Computed properties of NaLuCo4O8 (F-43m)

This crystal was modelled from NaYCo4O8 (F-43m; itself made from CaCo2O4 by substitution) by replacing Y by Lu.

How was it computed?
We optimised the atoms and lattice with plane-wave r2SCAN in VASP, keeping the symmetry. We then ran local-orbital PBEsol+U (SIESTA; U = 3 eV on Co 3d) on the result. For comparison we relaxed it with PBEsol (VASP) and the machine-learned potential CHGNet 0.3.0.

Computing times, on virtual CPUs of a shared Intel Xeon server
Method | k-points | One run
r2SCAN (VASP) | 6×6×6 | not given
r2SCAN (GPAW) | 6×6×6 | 9.5 min on 8 CPUs
PBEsol (VASP) | 6×6×6 | not given
PBEsol+U (SIESTA) | 6×6×6 | not given
rSCAN (GPAW) | 6×6×6 | 6.8 min on 6 CPUs
CHGNet 0.3.0 | n/a | under 1 s on 1 CPU
One run is the wall time to compute the 14-atom cell from scratch, at fixed geometry with those k-points, plus any analysis of its bands, orbitals and charges, which differs between methods.

The properties listed below are for a state with no moment on Co.

What does the calculation predict?
Property | Method and value
Band gap (eV) | r2SCAN gives 1.65, PBEsol gives 0.81, PBEsol+U gives 1.85
Formation energy (eV/atom) | r2SCAN gives −1.800, PBEsol gives −1.587
Volume per atom (Å³) | r2SCAN gives 10.33, PBEsol gives 10.21, CHGNet 0.3.0 gives 10.77
Bulk modulus (GPa) | CHGNet 0.3.0 gives 123
Harmonic-mean electron mass (m_e) | r2SCAN gives 0.956, PBEsol gives 0.894

In r2SCAN the gap is nearly direct; the valence edge is mainly Co d; the conduction edge is mainly Co d.

What is known of its stability?
At 0 K, CHGNet 0.3.0 finds no imaginary vibration at the zone centre.

Where are the atoms?
Cubic, F-43m (No. 216), with a = 8.333 Å
O 16e (0.104, 0.104, 0.396), 16e (0.144, 0.144, 0.856)
Na 4c (1/4, 1/4, 1/4)
Co 16e (0.122, 0.122, 0.622)
Lu 4a (0, 0, 0)

Na has 4 O at 2.10 Å; Lu has 4 O at 2.07 Å; Co has 6 O at 1.90 to 1.97 Å.